YCuPb (P63/mmc)

YCuPb was modelled from CeCuPb (P63/mmc) by replacing Ce by Y.

We optimised the atoms and lattice with plane-wave PBEsol in VASP, keeping the symmetry. We then ran TASK (VASP) on the result. For comparison we relaxed it with the hybrid HSE06 (our DFT code) and the machine-learned potential SevenNet-0.

Computing times, on virtual CPUs of a shared AMD EPYC server
Method | k-points | One run
PBEsol (VASP) | 9×9×5 | not given
TASK (VASP) | 9×9×5 | not given
r2SCAN (our DFT code) | 9×9×5 | 22 s on 1 CPU
HSE06 (our DFT code) | 7×7×4 | 1.8 min on 16 CPUs
SevenNet-0 | n/a | under 1 s on 1 CPU
One run is the wall time to compute the 6-atom cell from scratch, at fixed geometry with those k-points, plus any analysis of its bands, orbitals and charges, which differs between methods.

A machine-learned potential finds that this structure, once disturbed, distorts and gains at least 51 meV per atom. HSE06 tends to make a metal's bands too wide and its moments too large, so a GGA is often nearer to measurement. TASK is a meta-GGA for band gaps, whose exchange depends strongly on the kinetic energy density, with LDA correlation. The density of states is a broadened average over interpolated bands, and can be 20% or more from the value at the Fermi level itself.

data_YCuPb
_symmetry_space_group_name_H-M 'P63/mmc'
_symmetry_Int_Tables_number 194
_cell_length_a 4.545
_cell_length_b 4.545
_cell_length_c 7.314
_cell_angle_alpha 90
_cell_angle_beta 90
_cell_angle_gamma 120
loop_
_atom_site_label
_atom_site_fract_x
_atom_site_fract_y
_atom_site_fract_z
Cu1 0.3333 0.6667 0.25
Y1 0 0 0
Pb1 0.6667 0.3333 0.25

At 0 K, r2SCAN in our DFT code finds it unstable, with imaginary vibration at the zone centre (down to 90i cm⁻¹).

Property | Method and value
Formation energy (eV/atom) | PBEsol gives −0.403, HSE06 gives −0.522, SevenNet-0 gives −0.371
Volume per atom (Å³) | PBEsol gives 21.81, HSE06 gives 22.77, SevenNet-0 gives 22.80
Bulk modulus (GPa) | SevenNet-0 gives 66
Density of states at E_F (states/eV per atom) | PBEsol gives 0.35, HSE06 gives 0.21, TASK gives 0.23
Shear modulus (GPa) | SevenNet-0 gives 19
Debye temperature from elasticity (K) | SevenNet-0 gives 176
Highest phonon at Γ (cm⁻¹) | SevenNet-0 gives 156

It has no band gap in PBEsol. It has none in HSE06 either. r2SCAN in our DFT code disagrees on the Debye temperature from elasticity, giving 263 K.